Relaxed structures: CrWN2

One point defect at a time was put into CrWN2: Cr-on-N antisite (site 1 of 2); N interstitial. The perfect cell has 32 atoms. Its lattice was held, and the atoms relaxed.

A neutral Cr-on-N antisite (site 1 of 2) in CrWN2 (Cm), 32-atom cell, spin-polarized, relaxed in PBEsol:
32
Lattice="0 -3.2845 -5.2725 -5.7503 4.91 0.0105 5.7503 4.91 0.0105" pbc="T T T"
N -0.031 -1.667 -4.072
N 2.906 3.243 -4.061
N -1.438 5.752 -4.113
N -2.879 3.262 -3.986
N 0.003 3.262 -3.986
N 1.311 0.786 -3.931
N 1.564 5.696 -3.92
N -1.438 0.897 -3.828
W -4.297 2.45 -2.662
W 1.422 2.45 -2.662
W 4.313 2.445 -2.705
W -2.877 4.921 -2.704
W 0.002 4.921 -2.704
W -0.027 -0.024 -2.587
W -1.438 2.477 -2.567
W 2.902 4.886 -2.577
N -1.438 5.721 -1.376
N 1.498 0.804 -1.308
N 2.856 3.187 -1.323
N -2.885 3.344 -1.307
N 0.01 3.344 -1.307
N 1.377 5.714 -1.297
N 0.019 8.097 -1.313
Cr 4.313 5.727 -0.346
Cr -5.368 4.661 -0.055
Cr 2.493 4.661 -0.055
Cr 1.424 2.431 -0.023
Cr -1.438 2.947 -0.014
Cr -2.835 4.99 -0.031
Cr -0.04 4.99 -0.031
Cr -1.438 7.261 -0.041
Cr 1.452 7.341 -0.013

A neutral N interstitial in CrWN2 (Cm), 32-atom cell, spin-polarized, relaxed in PBEsol:
33
Lattice="0 -3.2845 -5.2725 -5.7503 4.91 0.0105 5.7503 4.91 0.0105" pbc="T T T"
Cr -5.737 1.629 -5.252
Cr 0.074 1.629 -5.252
Cr 1.438 -0.771 -5.212
Cr -1.351 4.139 -5.201
N 2.919 3.318 -4.91
N -0.066 -1.637 -4.021
N -1.437 0.786 -3.988
N 1.497 0.9 -3.974
N -2.832 3.288 -4.048
N 0.153 3.273 -4.01
N 1.524 5.696 -3.978
N -1.409 5.81 -3.964
N 2.919 3.322 -3.577
W 0.055 0.03 -2.689
W -4.284 2.481 -2.727
W -1.379 2.481 -2.727
W -2.832 4.936 -2.665
W 0.032 4.939 -2.678
W 1.454 2.445 -2.529
W 4.383 2.445 -2.529
W 2.919 4.997 -2.5
N -2.832 3.327 -1.411
N 0.031 3.332 -1.369
N 0.056 8.242 -1.358
N 1.471 0.779 -1.276
N -1.282 0.858 -1.35
N -1.384 5.689 -1.266
N 1.369 5.768 -1.339
N 2.919 3.23 -1.207
Cr -1.198 2.634 -0.109
Cr 1.285 7.544 -0.098
Cr 2.919 4.692 -0.013
Cr -2.832 4.788 -0.031
